Relaxed structures: CdBiAsO5

In CdBiAsO5, a fraction x of the Bi atoms was replaced by Sb. Every composition used one cell of 16 atoms with 2 of these sites, and the atoms and the lattice relaxed.

Cd2BiSbAs2O10 (P1), relaxed in PBEsol (VASP):
16
Lattice="-5.4681 -0.0758 -0.0389 2.3761 -6.5128 0.0305 0.8727 2.637 6.4003" pbc="T T T"
O -1.869 -6.287 0
O -1.304 -0.282 0.049
Cd -2.891 -1.663 0.819
O 0.861 -4.255 1.117
O -1.746 -3.393 1.647
Sb -0.212 0.435 1.57
O 0.53 -1.65 1.89
As -0.121 -3.237 2.114
O -2.165 -0.266 2.614
O 0.014 -3.68 3.774
As -2.063 -0.712 4.274
O -2.784 -2.262 4.463
Bi -2.046 -4.458 4.705
O -0.453 -0.554 4.805
O -3.024 0.317 5.272
Cd 0.645 -2.303 5.624

CdSbAsO5 (P-1), relaxed in PBEsol (VASP):
{"group": "P-1", "cell": {"a": 5.467, "b": 6.898, "c": 6.955, "alpha": 107.91, "beta": 99.75, "gamma": 107.49}, "sites": [["As", "2i", 0.3435, 0.6253, 0.3285], ["Cd", "2i", 0.3332, 0.7052, 0.8817], ["O", "2i", 0.1066, 0.3772, 0.2951], ["O", "2i", 0.181, 0.7288, 0.173], ["O", "2i", 0.2453, 0.0442, 0.0064], ["O", "2i", 0.386, 0.39, 0.7538], ["O", "2i", 0.4481, 0.7955, 0.5921], ["Sb", "2i", 0.1008, 0.04, 0.2548]]}
